Relaxed structures: CdHgSeTe

Shear strain was applied to CdHgSeTe between [001] and [010]. The strain is the decrease of the right angle between them, in hundredths of a radian. Indices refer to the conventional cell of the ordered crystal (Pmm2). On the tetragonal axes of the simpler crystal in which Se and Te aren't told apart, [001] is of the type <001> and [010] is of the type <100>. Only the atoms relaxed in the strained cells.

CdHgSeTe (Pmm2), relaxed in revTPSS (VASP):
{"group": "Pmm2", "cell": {"a": 4.52, "b": 4.522, "c": 6.346}, "sites": [["Cd", "1d", 0.5, 0.5, 0.517], ["Hg", "1a", 0, 0, 0.9858], ["Se", "1b", 0, 0.5, 0.7463], ["Te", "1c", 0.5, 0, 0.2509]]}

CdHgSeTe (Pmm2), +1.8% shear strain between [001] and [010], relaxed in r2SCAN (VASP):
{"group": "Pm", "cell": {"a": 4.519, "b": 4.515, "c": 6.33, "beta": 91.03}, "sites": [["Cd", "1b", 0.494, 0.5, 0.5178], ["Hg", "1a", 0.0011, 0, 0.9853], ["Se", "1b", 0.9997, 0.5, 0.7461], ["Te", "1a", 0.5052, 0, 0.2508]]}

CdHgSeTe (Pmm2), +1.8% shear strain between [001] and [010], relaxed in PBEsol (VASP):
{"group": "Pm", "cell": {"a": 4.475, "b": 4.473, "c": 6.287, "beta": 91.03}, "sites": [["Cd", "1b", 0.4948, 0.5, 0.5174], ["Hg", "1a", 0, 0, 0.9848], ["Se", "1b", 0.0003, 0.5, 0.7468], ["Te", "1a", 0.5049, 0, 0.251]]}

CdHgSeTe (Pmm2), +1.8% shear strain between [001] and [010], relaxed in revTPSS (VASP):
{"group": "Pm", "cell": {"a": 4.52, "b": 4.522, "c": 6.346, "beta": 91.03}, "sites": [["Cd", "1b", 0.4944, 0.5, 0.5169], ["Hg", "1a", 0.0005, 0, 0.9858], ["Se", "1b", 0, 0.5, 0.7463], ["Te", "1a", 0.505, 0, 0.2509]]}

CdHgSeTe (Pmm2), +1.8% shear strain between [001] and [010], relaxed in LDA (CP2K):
{"group": "Pm", "cell": {"a": 4.439, "b": 4.436, "c": 6.24, "beta": 91.03}, "sites": [["Cd", "1b", 0.4937, 0.5, 0.5181], ["Hg", "1a", 0.001, 0, 0.9832], ["Se", "1b", 0.9995, 0.5, 0.7476], ["Te", "1a", 0.5058, 0, 0.2512]]}

CdHgSeTe (Pmm2), +3.6% shear strain between [001] and [010], relaxed in r2SCAN (VASP):
{"group": "Pm", "cell": {"a": 4.519, "b": 4.515, "c": 6.331, "beta": 92.06}, "sites": [["Cd", "1b", 0.4886, 0.5, 0.5176], ["Hg", "1a", 0.0015, 0, 0.9852], ["Se", "1b", 0.9998, 0.5, 0.7461], ["Te", "1a", 0.5101, 0, 0.2511]]}

CdHgSeTe (Pmm2), +3.6% shear strain between [001] and [010], relaxed in PBEsol (VASP):
{"group": "Pm", "cell": {"a": 4.476, "b": 4.473, "c": 6.288, "beta": 92.06}, "sites": [["Cd", "1b", 0.4892, 0.5, 0.5173], ["Hg", "1a", 0.0004, 0, 0.9847], ["Se", "1b", 0.0003, 0.5, 0.7467], ["Te", "1a", 0.51, 0, 0.2513]]}

CdHgSeTe (Pmm2), +3.6% shear strain between [001] and [010], relaxed in revTPSS (VASP):
{"group": "Pm", "cell": {"a": 4.52, "b": 4.522, "c": 6.347, "beta": 92.06}, "sites": [["Cd", "1b", 0.4872, 0.5, 0.5167], ["Hg", "1a", 0.0026, 0, 0.9858], ["Se", "1b", 0.999, 0.5, 0.7462], ["Te", "1a", 0.5111, 0, 0.2513]]}

CdHgSeTe (Pmm2), +3.6% shear strain between [001] and [010], relaxed in LDA (CP2K):
{"group": "Pm", "cell": {"a": 4.439, "b": 4.436, "c": 6.241, "beta": 92.06}, "sites": [["Cd", "1b", 0.4876, 0.5, 0.5178], ["Hg", "1a", 0.0019, 0, 0.9831], ["Se", "1b", 0.9992, 0.5, 0.7475], ["Te", "1a", 0.5113, 0, 0.2515]]}

CdHgSeTe (Pmm2), +5.4% shear strain between [001] and [010], relaxed in r2SCAN (VASP):
{"group": "Pm", "cell": {"a": 4.52, "b": 4.515, "c": 6.332, "beta": 93.09}, "sites": [["Cd", "1b", 0.483, 0.5, 0.5173], ["Hg", "1a", 0.002, 0, 0.9851], ["Se", "1b", 0, 0.5, 0.746], ["Te", "1a", 0.515, 0, 0.2516]]}

CdHgSeTe (Pmm2), +5.4% shear strain between [001] and [010], relaxed in PBEsol (VASP):
{"group": "Pm", "cell": {"a": 4.477, "b": 4.473, "c": 6.289, "beta": 93.09}, "sites": [["Cd", "1b", 0.4828, 0.5, 0.5168], ["Hg", "1a", 0.0016, 0, 0.9847], ["Se", "1b", 0.9999, 0.5, 0.7466], ["Te", "1a", 0.5157, 0, 0.2519]]}

CdHgSeTe (Pmm2), +5.4% shear strain between [001] and [010], relaxed in revTPSS (VASP):
{"group": "Pm", "cell": {"a": 4.521, "b": 4.522, "c": 6.348, "beta": 93.09}, "sites": [["Cd", "1b", 0.4807, 0.5, 0.5162], ["Hg", "1a", 0.0041, 0, 0.9857], ["Se", "1b", 0.9985, 0.5, 0.746], ["Te", "1a", 0.5168, 0, 0.252]]}

CdHgSeTe (Pmm2), +5.4% shear strain between [001] and [010], relaxed in LDA (CP2K):
{"group": "Pm", "cell": {"a": 4.44, "b": 4.436, "c": 6.242, "beta": 93.09}, "sites": [["Cd", "1b", 0.4818, 0.5, 0.5174], ["Hg", "1a", 0.0024, 0, 0.9831], ["Se", "1b", 0.9991, 0.5, 0.7474], ["Te", "1a", 0.5167, 0, 0.2521]]}
